TaVN2 (P-6)

The starting structure is that of TaN (P-62m), with half of the Ta replaced by V in one ordered arrangement.

We optimised the atoms and lattice with plane-wave PBEsol in VASP, keeping the symmetry. For comparison we relaxed it with the machine-learned potential SevenNet-l3i5.

Computing times, on virtual CPUs of a shared server
Method | k-points | One run
PBEsol (VASP) | 7×7×6 | not given
r2SCAN (GPAW) | 7×7×6 | 22 min on 8 CPUs
SevenNet-l3i5 | n/a | 1 s on 1 CPU
One run is the wall time to compute the 12-atom cell from scratch, at fixed geometry with those k-points, plus any analysis of its bands, orbitals and charges, which differs between methods.

The density of states is a broadened average over interpolated bands, and can be 20% or more from the value at the Fermi level itself.

Hexagonal, P-6 (No. 174), with a = 5.040 Å, c = 5.633 Å
N 6l (0.3797, 0.0043, 0.246)
V 2g (0, 0, 0.252), 1e (2/3, 1/3, 0)
Ta 1c (1/3, 2/3, 0), 1d (1/3, 2/3, 1/2), 1f (2/3, 1/3, 1/2)

Property | Method and value
Formation energy (eV/atom) | PBEsol gives −1.288, SevenNet-l3i5 gives −1.063
Bulk modulus (GPa) | SevenNet-l3i5 gives 295
Density of states within 0.4 eV of E_F (states/eV per atom) | PBEsol gives 0.23

At 0 K, SevenNet-l3i5 finds no imaginary vibration in a supercell of 48 atoms.